Relaxed structures: PbTiO3

In PbTiO3, every Pb atom was replaced by Ca, Ge, Sr or Ba. Each began in the structure of PbTiO3, and the atoms and the lattice relaxed within its symmetry.

PbTiO3 (P4mm), relaxed in r2SCAN+SOC (VASP):
{"group": "P4mm", "cell": {"a": 3.867, "c": 4.36}, "sites": [["O", "1b", 0.5, 0.5, 0.9896], ["O", "2c", 0, 0.5, 0.4915], ["Pb", "1a", 0, 0, 0.1314], ["Ti", "1b", 0.5, 0.5, 0.5862]]}

CaTiO3 (P4mm), unstable to distortion according to a learned potential, relaxed in r2SCAN+SOC (VASP):
{"group": "P4mm", "cell": {"a": 3.836, "c": 3.965}, "sites": [["Ca", "1a", 0, 0, 0.1059], ["O", "1b", 0.5, 0.5, 0.0191], ["O", "2c", 0, 0.5, 0.5021], ["Ti", "1b", 0.5, 0.5, 0.5609]]}

GeTiO3 (P4mm), unstable to distortion according to a learned potential, relaxed in r2SCAN+SOC (VASP):
{"group": "P4mm", "cell": {"a": 3.738, "c": 4.494}, "sites": [["Ge", "1a", 0, 0, 0.2032], ["O", "1b", 0.5, 0.5, 0.9751], ["O", "2c", 0, 0.5, 0.4575], ["Ti", "1b", 0.5, 0.5, 0.5968]]}

CaTiO3 (P4mm), held on the lattice of PbTiO3, relaxed in PBEsol (Quantum ESPRESSO):
{"group": "P4mm", "cell": {"a": 3.872, "c": 4.178}, "sites": [["Ca", "1a", 0, 0, 0.1545], ["O", "1b", 0.5, 0.5, 0.9951], ["O", "2c", 0, 0.5, 0.4844], ["Ti", "1b", 0.5, 0.5, 0.5719]]}

CaTiO3 (P4mm), held on the lattice of PbTiO3, relaxed in r2SCAN+SOC (VASP):
{"group": "P4mm", "cell": {"a": 3.867, "c": 4.36}, "sites": [["Ca", "1a", 0, 0, 0.1595], ["O", "1b", 0.5, 0.5, 0.9855], ["O", "2c", 0, 0.5, 0.4831], ["Ti", "1b", 0.5, 0.5, 0.5791]]}
